Orthorhombic Sr5Se2S2Te from first principles

Sr5Se2S2Te was modelled from Ba5Se4Te (Immm) by replacing 50% of the Se by S in an ordered pattern, then replacing Ba by Sr.

Method
HSE06: hybrid DFT (VASP), gave the structure
r2SCAN: meta-GGA DFT (VASP), relaxed for itself
PET-OMat-S: machine-learned potential, relaxed for itself
M05: hybrid DFT (VASP), at the HSE06 geometry

Computing times, on virtual CPUs of a shared Intel Xeon server
Method | k-points | One run
HSE06 (VASP) | 3×3×3 | 9.9 min on 16 CPUs
r2SCAN (VASP) | 5×5×5 | 3.3 min on 12 CPUs
M05 (VASP) | 3×3×3 | 11 min on 16 CPUs
PET-OMat-S | n/a | under 1 s on 1 CPU
One run is the wall time to compute the 10-atom cell from scratch, at fixed geometry with those k-points, plus any analysis of its bands, orbitals and charges, which differs between methods. Semilocal runs correct the energies, forces and stresses of HSE06 (VASP) for a coarse k-mesh, and a single run's time leaves them out.

The M05 k-mesh misses a band edge, which was reached by a step of 0.29 eV along the r2SCAN bands. Spin-orbit coupling is left out of the properties listed below, though the crystal holds Te. The formation energy's elemental references include the S8 molecule. M05 is a global hybrid meta-GGA of the Minnesota family, with many parameters that were fitted to molecules. M05 typically makes a semiconductor's gap 0.8 eV too wide. The HSE06 k-mesh is coarse, which can put its gap about 0.1 eV off.

Properties
Property | Method and value
Band gap (eV) | HSE06 gives 2.84, r2SCAN gives 2.42, M05 gives 3.99
Formation energy (eV/atom) | HSE06 gives −2.180, r2SCAN gives −2.306, PET-OMat-S gives −2.001
Volume per atom (Å³) | HSE06 gives 30.88, r2SCAN gives 31.01, PET-OMat-S gives 31.29
Bulk modulus (GPa) | PET-OMat-S gives 40
Harmonic-mean hole mass (m_e) | r2SCAN gives 0.50

In HSE06 the gap is indirect; the valence edge is mainly Te p.

Stability
At 0 K, PET-OMat-S finds no imaginary vibration in a supercell of 80 atoms.

Structure
data_Sr5Se2S2Te
_symmetry_space_group_name_H-M 'Immm'
_symmetry_Int_Tables_number 71
_cell_length_a 4.422
_cell_length_b 6.301
_cell_length_c 22.162
_cell_angle_alpha 90
_cell_angle_beta 90
_cell_angle_gamma 90
loop_
_atom_site_label
_atom_site_fract_x
_atom_site_fract_y
_atom_site_fract_z
S1 0.5 0 0.1001
Se1 0 0.5 0.204
Te1 0 0.5 0
Sr1 0 0 0
Sr2 0 0 0.1943
Sr3 0 0 0.3924